Relaxed structures: WSiC2

Films of WSiC2 with (010) faces were cut to different thicknesses. Each has the bulk's composition, and bare surfaces. Indices refer to the conventional cell of the ordered crystal (Pmn21). The in-plane lattice was held at the bulk's, and all atoms relaxed.

The (010) surface of WSiC2 (Pmn21), 6.6 Å film, relaxed in PBEsol (Quantum ESPRESSO):
8
Lattice="4.4876 0 0 0 3.0813 0 0 0 18.2052" pbc="T T F"
W 3.42 0 6.613
C 2.251 1.541 6.868
C 4.471 0 8.341
Si 1.076 1.541 8.335
Si 3.32 0 9.87
C 2.228 1.541 9.864
C 0.007 0 11.337
W 1.177 1.541 11.592

The (010) surface of WSiC2 (Pmn21), 13.3 Å film, relaxed in PBEsol (Quantum ESPRESSO):
16
Lattice="4.4876 0 0 0 3.0813 0 0 0 24.8408" pbc="T T F"
W 3.428 0 6.614
C 2.254 1.541 6.866
C 4.486 0 8.319
Si 1.085 1.541 8.353
Si 3.283 0 9.842
C 2.224 1.541 9.859
C 4.484 0 11.267
W 1.195 1.541 11.721
W 3.439 0 13.12
C 2.24 1.541 13.574
C 4.468 0 14.982
Si 1.039 1.541 14.999
Si 3.329 0 16.488
C 2.242 1.541 16.522
C 0.01 0 17.974
W 1.184 1.541 18.227

The (010) surface of WSiC2 (Pmn21), 19.9 Å film, relaxed in PBEsol (Quantum ESPRESSO) (doubtful: the cells may differ in a second way, such as a distortion that only some of them made, so their differences needn't come from the stated change):
24
Lattice="4.4876 0 0 0 3.0813 0 0 0 31.4765" pbc="T T F"
W 3.345 0 6.593
C 2.172 1.541 6.867
C 4.402 0 8.301
Si 1.004 1.541 8.357
Si 3.194 0 9.807
C 2.138 1.541 9.861
C 4.411 0 11.216
W 1.086 1.541 11.757
W 3.646 0 13.211
C 2.325 1.541 13.434
C 0.186 0 14.993
Si 1.259 1.541 14.977
Si 3.503 0 16.499
C 2.429 1.541 16.483
C 0.082 0 18.042
W 1.402 1.541 18.266
W 3.33 0 19.72
C 2.167 1.541 20.261
C 4.382 0 21.616
Si 0.951 1.541 21.67
Si 3.248 0 23.119
C 2.158 1.541 23.175
C 4.416 0 24.61
W 1.102 1.541 24.883
